Relaxed structures: Ag2GeS3

In Ag2GeS3, a fraction x of the S atoms was replaced by Te. Every composition used one cell of 12 atoms with 6 of these sites, and the atoms and the lattice relaxed.

Ag2GeS3 (Cmc21), relaxed in vdW-DF2 (VASP):
{"group": "Cmc2_1", "cell": {"a": 12.331, "b": 7.288, "c": 6.746}, "sites": [["Ag", "8b", 0.1594, 0.1482, 0.498], ["Ge", "4a", 0, 0.3417, 0.028], ["S", "4a", 0, 0.3581, 0.6652], ["S", "8b", 0.1545, 0.1955, 0.1118]]}

Ag2GeS3 (Cmc21), relaxed in r2SCAN+SOC (our DFT code):
{"group": "Cmc2_1", "cell": {"a": 11.818, "b": 7.036, "c": 6.449}, "sites": [["Ag", "8b", 0.1551, 0.1475, 0.4996], ["Ge", "4a", 0, 0.3408, 0.0279], ["S", "4a", 0, 0.3588, 0.6644], ["S", "8b", 0.1564, 0.1957, 0.1107]]}

Ag2GeS3 (Cmc21), relaxed in PBE0 (our DFT code):
{"group": "Cmc2_1", "cell": {"a": 11.953, "b": 7.063, "c": 6.442}, "sites": [["Ag", "8b", 0.1574, 0.1481, 0.5007], ["Ge", "4a", 0, 0.3418, 0.0276], ["S", "4a", 0, 0.3604, 0.6649], ["S", "8b", 0.1543, 0.1973, 0.1094]]}

Ag2GeS3 (Cmc21), relaxed in LDA (CP2K):
{"group": "Cmc2_1", "cell": {"a": 11.479, "b": 6.842, "c": 6.384}, "sites": [["Ag", "8b", 0.1539, 0.1552, 0.4957], ["Ge", "4a", 0, 0.3365, 0.03], ["S", "4a", 0, 0.3563, 0.6654], ["S", "8b", 0.1599, 0.1875, 0.113]]}

Ag4Ge2TeS5 (Cm), relaxed in r2SCAN (our DFT code):
{"group": "Cm", "cell": {"a": 7.153, "b": 11.912, "c": 6.7, "beta": 93.01}, "sites": [["Ag", "4b", 0.1483, 0.1561, 0.4979], ["Ag", "4b", 0.3717, 0.3225, 0.0219], ["Ge", "2a", 0.1561, 0.5, 0.4531], ["Ge", "2a", 0.3234, 0, 0.9773], ["S", "2a", 0.3485, 0, 0.3284], ["S", "4b", 0.185, 0.1557, 0.8799], ["S", "4b", 0.3007, 0.3427, 0.3844], ["Te", "2a", 0.1605, 0.5, 0.8473]]}

Ag4Ge2TeS5 (Cm), relaxed in PBEsol (our DFT code):
{"group": "Cm", "cell": {"a": 7.021, "b": 11.781, "c": 6.651, "beta": 92.2}, "sites": [["Ag", "4b", 0.1559, 0.1563, 0.5004], ["Ag", "4b", 0.3622, 0.3219, 0.021], ["Ge", "2a", 0.1599, 0.5, 0.4516], ["Ge", "2a", 0.3184, 0, 0.9773], ["S", "2a", 0.3444, 0, 0.3318], ["S", "4b", 0.1785, 0.1582, 0.8772], ["S", "4b", 0.3103, 0.3397, 0.3842], ["Te", "2a", 0.1636, 0.5, 0.848]]}

Ag4Ge2TeS5 (Cm), relaxed in vdW-DF2 (VASP):
{"group": "Cm", "cell": {"a": 7.418, "b": 12.4, "c": 7.025, "beta": 92.58}, "sites": [["Ag", "4b", 0.1495, 0.1613, 0.5033], ["Ag", "4b", 0.3675, 0.3219, 0.0197], ["Ge", "2a", 0.1566, 0.5, 0.4518], ["Ge", "2a", 0.3234, 0, 0.9784], ["S", "2a", 0.3492, 0, 0.3274], ["S", "4b", 0.1842, 0.1542, 0.8816], ["S", "4b", 0.3036, 0.3443, 0.3817], ["Te", "2a", 0.1609, 0.5, 0.8441]]}

Ag4Ge2TeS5 (Cm), relaxed in HSE06 (our DFT code):
{"group": "Cm", "cell": {"a": 7.179, "b": 12.036, "c": 6.713, "beta": 92.45}, "sites": [["Ag", "4b", 0.1499, 0.1594, 0.5017], ["Ag", "4b", 0.3644, 0.3233, 0.0161], ["Ge", "2a", 0.158, 0.5, 0.451], ["Ge", "2a", 0.3245, 0, 0.9792], ["S", "2a", 0.3536, 0, 0.3284], ["S", "4b", 0.1856, 0.1536, 0.8841], ["S", "4b", 0.3028, 0.3447, 0.3839], ["Te", "2a", 0.1581, 0.5, 0.8441]]}

Ag2GeTe2S (Cmc21), relaxed in vdW-DF2 (VASP):
{"group": "Cmc2_1", "cell": {"a": 13.814, "b": 7.684, "c": 7.213}, "sites": [["Ag", "8b", 0.1433, 0.171, 0.4904], ["Ge", "4a", 0, 0.356, 0.9886], ["S", "4a", 0, 0.3619, 0.3448], ["Te", "8b", 0.1613, 0.1909, 0.8865]]}

Ag2GeTe2S (Cmc21), relaxed in r2SCAN+SOC (our DFT code):
{"group": "Cmc2_1", "cell": {"a": 13.201, "b": 7.403, "c": 6.871}, "sites": [["Ag", "8b", 0.14, 0.1704, 0.4895], ["Ge", "4a", 0, 0.3547, 0.9882], ["S", "4a", 0, 0.3629, 0.3426], ["Te", "8b", 0.1622, 0.1914, 0.8887]]}

Ag2GeTe2S (Cmc21), relaxed in PBE0 (our DFT code):
{"group": "Cmc2_1", "cell": {"a": 13.293, "b": 7.446, "c": 6.82}, "sites": [["Ag", "8b", 0.1414, 0.1673, 0.4878], ["Ge", "4a", 0, 0.356, 0.9879], ["S", "4a", 0, 0.3644, 0.3414], ["Te", "8b", 0.1605, 0.1951, 0.8911]]}

Ag2GeTe2S (Cmc21), relaxed in LDA (CP2K):
{"group": "Cmc2_1", "cell": {"a": 12.867, "b": 7.251, "c": 6.805}, "sites": [["Ag", "8b", 0.1426, 0.1804, 0.4894], ["Ge", "4a", 0, 0.3534, 0.9907], ["S", "4a", 0, 0.3602, 0.3453], ["Te", "8b", 0.1633, 0.1823, 0.8861]]}

Ag4Ge2Te5S (Cm), relaxed in PBEsol (our DFT code):
{"group": "Cm", "cell": {"a": 7.454, "b": 13.094, "c": 7.036, "beta": 91.28}, "sites": [["Ag", "4b", 0.1616, 0.1644, 0.9966], ["Ag", "4b", 0.3262, 0.3568, 0.5143], ["Ge", "2a", 0.1637, 0.5, 0.9988], ["Ge", "2a", 0.3578, 0, 0.5287], ["S", "2a", 0.1515, 0.5, 0.6572], ["Te", "2a", 0.3394, 0, 0.1423], ["Te", "4b", 0.1852, 0.1649, 0.6129], ["Te", "4b", 0.3208, 0.3392, 0.1255]]}

Ag4Ge2Te5S (Cm), relaxed in vdW-DF2 (VASP):
{"group": "Cm", "cell": {"a": 7.863, "b": 13.866, "c": 7.449, "beta": 91.62}, "sites": [["Ag", "4b", 0.1587, 0.1651, 0.9969], ["Ag", "4b", 0.3301, 0.3543, 0.5119], ["Ge", "2a", 0.1606, 0.5, 0.999], ["Ge", "2a", 0.3596, 0, 0.5293], ["S", "2a", 0.1469, 0.5, 0.6602], ["Te", "2a", 0.3417, 0, 0.1448], ["Te", "4b", 0.1897, 0.1623, 0.615], ["Te", "4b", 0.3171, 0.3415, 0.1225]]}

Ag4Ge2Te5S (Cm), relaxed in HSE06 (our DFT code):
{"group": "Cm", "cell": {"a": 7.612, "b": 13.327, "c": 7.073, "beta": 91.89}, "sites": [["Ag", "4b", 0.1562, 0.1626, 0.9988], ["Ag", "4b", 0.3338, 0.3573, 0.5122], ["Ge", "2a", 0.1585, 0.5, 0.0006], ["Ge", "2a", 0.3577, 0, 0.5325], ["S", "2a", 0.1423, 0.5, 0.6623], ["Te", "2a", 0.3454, 0, 0.1487], ["Te", "4b", 0.194, 0.1617, 0.6118], ["Te", "4b", 0.314, 0.3418, 0.1181]]}

Ag2GeTe3 (Cmc21), relaxed in vdW-DF2 (VASP):
{"group": "Cmc2_1", "cell": {"a": 13.92, "b": 8.04, "c": 7.674}, "sites": [["Ag", "8b", 0.1651, 0.1614, 0.4985], ["Ge", "4a", 0, 0.3381, 0.0215], ["Te", "4a", 0, 0.3382, 0.6501], ["Te", "8b", 0.1606, 0.1793, 0.1221]]}

Ag2GeTe3 (Cmc21), relaxed in r2SCAN+SOC (our DFT code):
{"group": "Cmc2_1", "cell": {"a": 13.332, "b": 7.728, "c": 7.329}, "sites": [["Ag", "8b", 0.1625, 0.1613, 0.4987], ["Ge", "4a", 0, 0.337, 0.0228], ["Te", "4a", 0, 0.3403, 0.6506], ["Te", "8b", 0.1615, 0.1797, 0.121]]}

Ag2GeTe3 (Cmc21), relaxed in PBE0 (our DFT code):
{"group": "Cmc2_1", "cell": {"a": 13.367, "b": 7.757, "c": 7.296}, "sites": [["Ag", "8b", 0.1615, 0.1602, 0.499], ["Ge", "4a", 0, 0.3373, 0.0242], ["Te", "4a", 0, 0.3443, 0.6534], ["Te", "8b", 0.1605, 0.182, 0.1187]]}
